Relaxed structures: RuAl6

In RuAl6, one Al atom in 24 (site 3 of 3) was replaced by Pd, Ag or Sb. All runs used one cell of 28 atoms, in which the atoms and the lattice relaxed.

RuAl6 (Cmcm), relaxed in BEEF-vdW (VASP):
{"group": "Cmcm", "cell": {"a": 7.487, "b": 6.56, "c": 9.026}, "sites": [["Al", "8e", 0.1812, 0, 0], ["Al", "8f", 0, 0.3585, 0.0991], ["Al", "8g", 0.1798, 0.3001, 0.75], ["Ru", "4c", 0, 0.035, 0.25]]}

Pd substituting for Al (site 3 of 3) in RuAl6 (Cmcm), 1 in 24, relaxed in r2SCAN (VASP):
28
Lattice="-0.064 6.5207 0 -7.5561 0.0716 0 3.8101 -3.2961 8.8016" pbc="T T T"
Al -1.343 0.079 0.062
Al -2.494 3.197 0.09
Al -0.056 2.306 0.916
Al -3.792 5.703 0.876
Ru 0.158 0.167 2.2
Pd -2.506 1.195 2.2
Al -5.072 1.424 2.2
Ru -3.89 3.658 2.2
Al -6.223 4.619 2.2
Al -1.427 4.64 2.2
Al -3.728 -0.818 3.525
Al -0.056 2.306 3.485
Al -1.343 0.079 4.339
Al -2.494 3.197 4.311
Al 1.374 0.035 4.421
Al -5.178 3.302 4.424
Al -0.071 4.208 5.175
Al -3.808 0.917 5.35
Al -2.39 -1.294 6.494
Al 2.424 -1.369 6.628
Ru 0.016 -0.251 6.603
Al -1.386 1.927 6.574
Ru -3.794 3.046 6.599
Al 1.356 1.93 6.709
Al 0.002 -2.379 7.852
Al -3.817 0.983 8.027
Al -2.372 -3.19 8.781
Al -1.368 0.006 8.779

Pd substituting for Al (site 3 of 3) in RuAl6 (Cmcm), 1 in 24, relaxed in PBEsol (VASP):
28
Lattice="-0.0702 6.5383 0 -7.555 0.079 0 3.8126 -3.3086 8.8067" pbc="T T T"
Al -1.342 0.092 0.064
Al -2.501 3.185 0.102
Al -0.053 2.312 0.917
Al -3.789 5.728 0.876
Ru 0.157 0.175 2.202
Pd -2.492 1.23 2.202
Al -5.057 1.434 2.202
Ru -3.891 3.679 2.202
Al -6.225 4.648 2.202
Al -1.428 4.657 2.202
Al -3.718 -0.811 3.527
Al -0.053 2.312 3.486
Al -1.342 0.092 4.34
Al -2.501 3.185 4.302
Al 1.371 0.029 4.422
Al -5.18 3.326 4.428
Al -0.083 4.219 5.173
Al -3.816 0.917 5.359
Al -2.394 -1.304 6.494
Al 2.425 -1.381 6.634
Ru 0.013 -0.259 6.607
Al -1.388 1.928 6.576
Ru -3.8 3.049 6.603
Al 1.349 1.926 6.716
Al -0.003 -2.391 7.851
Al -3.826 0.989 8.037
Al -2.371 -3.201 8.788
Al -1.367 0.017 8.782

Pd substituting for Al (site 3 of 3) in RuAl6 (Cmcm), 1 in 24, relaxed in BEEF-vdW (VASP):
28
Lattice="-0.0728 6.5822 0 -7.6048 0.082 0 3.8388 -3.3321 8.8659" pbc="T T T"
Al -1.353 0.075 0.057
Al -2.509 3.238 0.087
Al -0.06 2.328 0.92
Al -3.832 5.767 0.879
Ru 0.158 0.167 2.216
Pd -2.512 1.239 2.216
Al -5.104 1.442 2.216
Ru -3.923 3.706 2.216
Al -6.28 4.665 2.216
Al -1.444 4.683 2.216
Al -0.06 2.328 3.513
Al -3.76 -0.816 3.554
Al -2.509 3.238 4.346
Al -1.353 0.075 4.376
Al 1.388 0.036 4.454
Al -5.223 3.337 4.454
Al -0.075 4.24 5.215
Al -3.828 0.924 5.388
Al -2.408 -1.304 6.547
Al -1.391 1.948 6.623
Ru -3.822 3.075 6.646
Al 2.447 -1.384 6.676
Ru 0.017 -0.258 6.652
Al 1.358 1.946 6.752
Al 0.011 -2.408 7.911
Al -3.841 0.99 8.084
Al -2.378 -3.214 8.845
Al -1.384 0.005 8.845

Ag substituting for Al (site 3 of 3) in RuAl6 (Cmcm), 1 in 24, relaxed in r2SCAN (VASP):
28
Lattice="-0.0606 6.5413 0 -7.5476 0.0683 0 3.8041 -3.3048 8.8502" pbc="T T T"
Al -1.335 0.008 0.028
Al -2.473 3.306 0.037
Al -0.058 2.31 0.898
Al -3.838 5.694 0.868
Ru 0.114 0.176 2.213
Ag -2.488 1.272 2.213
Al -5.13 1.432 2.213
Ru -3.882 3.661 2.213
Al -6.238 4.629 2.213
Al -1.423 4.636 2.213
Al -0.058 2.31 3.527
Al -3.777 -0.847 3.557
Al -1.335 0.008 4.397
Al 1.37 0.042 4.445
Al -5.167 3.286 4.435
Al -2.473 3.306 4.388
Al -0.034 4.207 5.239
Al -3.772 0.929 5.357
Al -2.379 -1.31 6.597
Ru 0.022 -0.252 6.643
Al -1.375 1.933 6.602
Ru -3.782 3.053 6.632
Al 2.429 -1.372 6.673
Al 1.365 1.927 6.678
Al 0.032 -2.376 7.919
Al -3.777 0.97 8.036
Al -2.374 -3.195 8.83
Al -1.363 -0.018 8.84

Ag substituting for Al (site 3 of 3) in RuAl6 (Cmcm), 1 in 24, relaxed in PBEsol (VASP):
28
Lattice="-0.0618 6.5556 0 -7.544 0.0699 0 3.8029 -3.3128 8.8602" pbc="T T T"
Al -1.334 0.023 0.031
Al -2.476 3.293 0.046
Al -0.056 2.318 0.902
Al -3.829 5.708 0.868
Ru 0.114 0.185 2.215
Ag -2.482 1.287 2.215
Al -5.113 1.436 2.215
Ru -3.878 3.672 2.215
Al -6.234 4.65 2.215
Al -1.422 4.654 2.215
Al -0.056 2.318 3.528
Al -3.767 -0.847 3.562
Al -1.334 0.023 4.399
Al 1.366 0.037 4.448
Al -5.165 3.301 4.442
Al -2.476 3.293 4.384
Al -0.041 4.215 5.243
Al -3.775 0.931 5.362
Al -2.381 -1.318 6.598
Ru 0.02 -0.259 6.65
Al -1.374 1.933 6.612
Ru -3.783 3.054 6.64
Al 2.429 -1.379 6.678
Al 1.36 1.925 6.692
Al 0.028 -2.382 7.929
Al -3.782 0.972 8.047
Al -2.375 -3.206 8.842
Al -1.363 -0.011 8.848

Ag substituting for Al (site 3 of 3) in RuAl6 (Cmcm), 1 in 24, relaxed in BEEF-vdW (VASP):
28
Lattice="-0.0642 6.5991 0 -7.5945 0.0727 0 3.8293 -3.3359 8.9253" pbc="T T T"
Al -2.483 3.357 0.031
Al -1.411 6.59 0.025
Al -0.063 2.332 0.903
Al -3.879 5.749 0.874
Ru 0.114 0.177 2.231
Ag -2.501 1.298 2.231
Al -5.165 1.445 2.231
Ru -3.913 3.7 2.231
Al -6.292 4.664 2.231
Al -1.438 4.679 2.231
Al -3.815 -0.85 3.589
Al -0.063 2.332 3.559
Al -1.346 -0.009 4.438
Al -2.483 3.357 4.431
Al 1.382 0.046 4.485
Al -5.206 3.312 4.47
Al -0.029 4.234 5.292
Al -3.785 0.937 5.394
Al 2.453 -1.381 6.728
Al -2.395 -1.319 6.662
Ru 0.025 -0.257 6.7
Al 1.37 1.944 6.726
Al -1.376 1.955 6.66
Ru -3.805 3.079 6.688
Al 0.044 -2.399 7.994
Al -3.794 0.97 8.096
Al -2.383 -3.217 8.903
Al -1.376 -0.023 8.918

Sb substituting for Al (site 3 of 3) in RuAl6 (Cmcm), 1 in 24, relaxed in r2SCAN (VASP):
28
Lattice="-0.0197 6.5915 0 -7.4755 0.0228 0 3.7476 -3.3071 8.9766" pbc="T T T"
Al -0.073 2.361 0.839
Al -3.804 5.58 0.765
Ru -0.033 0.232 2.244
Sb -2.615 1.148 2.244
Al -5.354 1.568 2.244
Ru -3.752 3.578 2.244
Al -1.337 4.595 2.244
Al -6.132 4.658 2.244
Al -0.073 2.361 3.649
Al -3.785 -1.012 3.723
Al -1.311 -0.1 4.522
Al 1.373 0.07 4.496
Al -5.098 3.232 4.494
Al -2.366 3.408 4.527
Al -3.684 0.952 5.387
Al 0.073 4.258 5.382
Al -2.356 -1.311 6.715
Ru 0.052 -0.226 6.75
Al -1.311 1.987 6.699
Al 1.372 1.973 6.75
Ru -3.696 3.081 6.715
Al 2.437 -1.32 6.766
Al 0.064 -2.355 8.078
Al -3.655 0.974 8.083
Al 1.382 0.1 8.938
Al 2.416 3.184 8.943
Al -2.355 -3.214 8.969
Al -1.35 -0.075 8.971

Sb substituting for Al (site 3 of 3) in RuAl6 (Cmcm), 1 in 24, relaxed in PBEsol (VASP):
28
Lattice="-0.0198 6.6055 0 -7.4774 0.0228 0 3.7486 -3.3142 8.9978" pbc="T T T"
Al -0.079 2.361 0.844
Al -3.812 5.605 0.785
Ru -0.033 0.23 2.249
Sb -2.602 1.172 2.249
Al -5.343 1.551 2.249
Ru -3.763 3.593 2.249
Al -1.344 4.609 2.249
Al -6.138 4.679 2.249
Al -3.792 -1.001 3.714
Al -0.079 2.361 3.655
Al -1.311 -0.117 4.533
Al 1.369 0.069 4.509
Al -5.097 3.242 4.5
Al -2.371 3.425 4.537
Al -3.679 0.963 5.383
Al 0.075 4.26 5.404
Al -2.353 -1.322 6.744
Al -1.307 1.988 6.712
Ru -3.696 3.083 6.728
Al 2.441 -1.327 6.785
Ru 0.053 -0.231 6.769
Al 1.376 1.97 6.753
Al 0.07 -2.352 8.114
Al -3.654 0.969 8.092
Al -2.36 -3.223 8.988
Al -1.349 -0.073 8.997
Al 1.377 0.111 8.96
Al 2.418 3.174 8.964

Sb substituting for Al (site 3 of 3) in RuAl6 (Cmcm), 1 in 24, relaxed in BEEF-vdW (VASP):
28
Lattice="-0.0226 6.6481 0 -7.5168 0.026 0 3.7696 -3.3371 9.0635" pbc="T T T"
Al -5.132 3.25 0
Al -0.092 2.378 0.847
Al -3.847 5.64 0.782
Ru -0.034 0.222 2.266
Sb -2.632 1.165 2.266
Al -5.39 1.577 2.266
Ru -3.79 3.618 2.266
Al -1.35 4.626 2.266
Al -6.176 4.702 2.266
Al -3.825 -1.008 3.75
Al -0.092 2.378 3.685
Al 1.383 0.083 4.545
Al -5.132 3.25 4.531
Al -1.321 -0.138 4.564
Al -2.374 3.468 4.572
Al -3.687 0.966 5.422
Al 0.088 4.285 5.448
Al -2.364 -1.321 6.793
Al 2.462 -1.323 6.841
Ru 0.057 -0.227 6.821
Al -1.308 2.014 6.754
Al 1.383 1.99 6.803
Ru -3.713 3.11 6.774
Al -3.659 0.974 8.147
Al 0.082 -2.371 8.173
Al 1.395 0.131 9.023
Al 2.426 3.173 9.031
Al -2.364 -3.228 9.05
